Relaxed structures: C2H4N2O2

In C2H4N2O2, every O atom was replaced by S, Se or Te. Each began in the structure of C2H4N2O2, and the atoms and the lattice relaxed within its symmetry.

C2H4N2O2 (P21/c), relaxed in r2SCAN+D3(BJ):
{"group": "P2_1/c", "cell": {"a": 3.421, "b": 6.165, "c": 8.822, "beta": 111.17}, "sites": [["C", "4e", 0.108, 0.7209, 0.6382], ["H", "4e", 0.0201, 0.1148, 0.3719], ["H", "4e", 0.2917, 0.1693, 0.0992], ["N", "4e", 0.0642, 0.1047, 0.9966], ["O", "4e", 0.3841, 0.6504, 0.7625]]}

C2H4N2S2 (P21/c), relaxed in r2SCAN+D3(BJ):
{"group": "P2_1/c", "cell": {"a": 3.897, "b": 7.774, "c": 8.303, "beta": 106.28}, "sites": [["C", "4e", 0.1498, 0.6779, 0.6368], ["H", "4e", 0.0718, 0.6873, 0.1237], ["H", "4e", 0.2205, 0.1404, 0.0918], ["N", "4e", 0.0265, 0.0859, 0.9945], ["S", "4e", 0.4515, 0.6022, 0.8038]]}

C2H4N2Se2 (P21/c), relaxed in r2SCAN+D3(BJ):
{"group": "P2_1/c", "cell": {"a": 4.102, "b": 8.283, "c": 8.221, "beta": 106.14}, "sites": [["C", "4e", 0.1833, 0.6718, 0.6212], ["H", "4e", 0.1298, 0.7003, 0.1008], ["H", "4e", 0.1971, 0.132, 0.0976], ["N", "4e", 0.01, 0.0818, 0.0001], ["Se", "4e", 0.4998, 0.5996, 0.8055]]}

C2H4N2Te2 (P21/c), relaxed in r2SCAN+D3(BJ):
{"group": "P2_1/c", "cell": {"a": 4.382, "b": 8.926, "c": 8.581, "beta": 108.05}, "sites": [["C", "4e", 0.2159, 0.6588, 0.6044], ["H", "4e", 0.1712, 0.1236, 0.1002], ["H", "4e", 0.1835, 0.7226, 0.0761], ["N", "4e", 0.0055, 0.5758, 0.4957], ["Te", "4e", 0.4443, 0.0903, 0.6901]]}
